Crystal record: Hf8Zn (I4/mmm)

This crystal was modelled from V8Zn (I4/mmm) by replacing V by Hf.

Method
Structure relaxed by PBEsol in the program VASP. Also run on that structure: r2SCAN (VASP). Relaxed separately: the machine-learned potential PET-OMat-S.

Computing times, on virtual CPUs of a shared AMD EPYC server
Method | k-points | One run
PBEsol (VASP) | 11×11×11 | 89 s on 12 CPUs
r2SCAN (VASP) | 11×11×11 | 6.4 min on 12 CPUs
PET-OMat-S | n/a | under 1 s on 1 CPU
One run is the wall time to compute the 9-atom cell from scratch, at fixed geometry with those k-points, plus any analysis of its bands, orbitals and charges, which differs between methods.

The cell's proportions changed by 31% as it relaxed. The density of states is a broadened average over interpolated bands, and can be 20% or more from the value at the Fermi level itself.

Structure
Tetragonal, I4/mmm (No. 139), with a = 9.339 Å, c = 4.250 Å
Hf 8h (0.335, 0.335, 0), 8i (0, 0.333, 0)
Zn 2a (0, 0, 0)

Properties
Formation energy (eV/atom): PBEsol gives 0.002, PET-OMat-S gives 0.012
Volume per atom (Å³): PBEsol gives 20.59, PET-OMat-S gives 21.57
Bulk modulus (GPa): PET-OMat-S gives 94
Density of states at E_F (states/eV per atom): PBEsol gives 1.04, r2SCAN gives 0.87

It has no band gap in PBEsol, and the states at the Fermi level are mainly Hf d.

Stability
At 0 K, PET-OMat-S finds no imaginary vibration in a supercell of 18 atoms.